Trigonal In4Se3S from first principles

In4Se3S was built from Ga4Se3S (P3m1; itself made from GaSe by substitution) by replacing Ga by In, then rearranging the S and Se atoms into a pattern of space group P-3m1.

How was it computed?
PBE+D3(BJ): plane-wave DFT (GPAW), gave the structure
PBE0@PBE: hybrid DFT (GPAW), at the PBE+D3(BJ) geometry
PET-OMAD-S+D3(BJ): machine-learned potential, relaxed for itself

Computing times, on virtual CPUs of a shared server
Method | k-points | One run
PBE+D3(BJ) (GPAW) | 7×7×1 | 4.4 min on 8 CPUs
r2SCAN+D3(BJ) (VASP) | 7×7×1 | not given
PBE0@PBE (GPAW) | 4×4×1 | 7.3 min on 6 CPUs
PET-OMAD-S+D3(BJ) | n/a | under 1 s on 1 CPU
One run is the wall time to compute the 16-atom cell from scratch, at fixed geometry with those k-points, plus any analysis of its bands, orbitals and charges, which differs between methods.

The formation energy's elemental references include the S8 molecule.

Where are the atoms?
Trigonal, P-3m1 (No. 164), with a = 3.983 Å, c = 33.112 Å
S 2d (2/3, 1/3, 0.2027)
Se 2d (1/3, 2/3, 0.2917), 2d (2/3, 1/3, 0.0453), 2d (1/3, 2/3, 0.4546)
In 2d (1/3, 2/3, 0.0848), 2d (2/3, 1/3, 0.4151), 2d (2/3, 1/3, 0.3311), 2d (1/3, 2/3, 0.1690)

What does the calculation predict?
Band gap (eV): PBE+D3(BJ) gives 0.44, PBE0@PBE gives 1.67
Formation energy (eV/atom): PBE+D3(BJ) gives −0.511, PET-OMAD-S+D3(BJ) gives −0.463
Volume per atom (Å³): PBE+D3(BJ) gives 28.43, PET-OMAD-S+D3(BJ) gives 26.77
Bulk modulus (GPa): PET-OMAD-S+D3(BJ) gives 36

In PBE+D3(BJ) the gap is direct in this ordered cell.

What is known of its stability?
At 0 K, PET-OMAD-S+D3(BJ) finds no imaginary vibration in a supercell of 64 atoms.